Relaxed structures: Sr4SSe3

Films of Sr4SSe3 with (10-10) faces were cut to different thicknesses. Each has the bulk's composition, and bare surfaces. Indices refer to the conventional cell of the ordered crystal (R-3m). On the cubic axes of the simpler crystal in which S and Se aren't told apart, (10-10) is of the type {211}. The in-plane lattice was held at the bulk's, and all atoms relaxed.

The (10-10) surface of Sr4SSe3 (R-3m), 3.8 Å film, relaxed in PBEsol (VASP):
24
Lattice="42.6052 0 0 0 4.3455 0 0 0 15.509" pbc="T T F"
S 14.369 2.173 3.596
Sr 12.644 0 3.714
Se 36.714 2.173 5.547
Sr 34.697 0 5.647
Se 11.426 2.173 5.68
Se 32.662 2.173 5.853
Sr 14.424 2.173 6.362
Sr 39.285 2.173 6.592
Sr 30.124 2.173 6.929
Sr 9.042 2.173 7.141
Se 41.044 0 7.571
Se 7.101 0 7.754
S 28.403 0 7.754
Se 15.763 0 7.938
Sr 5.16 2.173 8.368
Sr 26.683 2.173 8.58
Sr 17.522 2.173 8.917
Sr 42.383 2.173 9.147
Se 24.144 2.173 9.656
Se 2.776 2.173 9.829
Sr 22.11 0 9.862
Se 20.092 2.173 9.962
Sr 1.558 0 11.795
S 42.437 2.173 11.913

The (10-10) surface of Sr4SSe3 (R-3m), 5.0 Å film, relaxed in PBEsol (VASP):
32
Lattice="42.6052 0 0 0 4.3455 0 0 0 16.7635" pbc="T T F"
Sr 8.284 2.173 5.953
Se 24.375 2.173 6.184
S 29.455 0 6.748
Se 11.135 2.173 6.693
Sr 31.318 2.173 6.699
Sr 13.595 0 6.837
Se 39.509 0 7.017
Se 34.242 2.173 7.016
S 15.421 2.173 7.077
Sr 41.527 2.173 7.1
Sr 27.168 2.173 7.155
Se 1.845 2.173 7.538
Se 7.438 0 7.6
Sr 37.159 2.173 7.667
Sr 23.838 0 7.97
Sr 18.045 2.173 8.117
Sr 10.359 0 8.646
Sr 4.565 2.173 8.793
Sr 33.849 0 9.096
Se 26.558 0 9.226
Se 20.966 2.173 9.163
Sr 1.235 0 9.609
S 12.983 0 9.687
Sr 29.482 0 9.664
Se 36.767 0 9.748
Se 31.5 2.173 9.746
Sr 14.809 2.173 9.926
S 41.553 2.173 10.016
Se 17.269 0 10.071
Sr 39.691 0 10.065
Se 4.028 0 10.579
Sr 20.12 0 10.81

The (10-10) surface of Sr4SSe3 (R-3m), 6.3 Å film, relaxed in PBEsol (VASP):
40
Lattice="42.6052 0 0 0 4.3455 0 0 0 18.0179" pbc="T T F"
S 14.739 2.173 5.002
Se 19.623 0 5.803
Sr 17.329 2.173 5.844
Sr 21.625 2.173 6.076
Sr 13.826 0 6.458
Se 7.822 0 7.024
Se 24.48 2.173 6.994
Se 3.459 2.173 7.231
Sr 9.643 2.173 7.337
Sr 1.6 0 7.369
Se 37.945 0 7.534
Sr 31.728 0 7.738
Se 33.59 2.173 7.744
Sr 39.765 2.173 7.837
S 16.437 0 7.855
Sr 27.007 2.173 8.515
Se 12.645 2.173 8.65
Sr 6.233 2.173 8.739
Sr 23.512 0 8.966
S 0 2.173 9.009
Se 21.303 2.173 9.009
Sr 19.093 0 9.052
Sr 36.372 2.173 9.279
Se 29.96 2.173 9.368
Sr 15.598 2.173 9.503
S 26.168 0 10.163
Sr 2.84 2.173 10.181
Sr 10.877 0 10.28
Se 9.016 2.173 10.274
Se 4.66 0 10.484
Sr 41.005 0 10.649
Sr 32.962 2.173 10.681
Se 39.146 2.173 10.787
Se 34.784 0 10.994
Se 18.125 2.173 11.024
Sr 28.779 0 11.56
Sr 20.98 2.173 11.942
Se 22.982 0 12.215
Sr 25.276 2.173 12.174
S 27.866 2.173 13.016
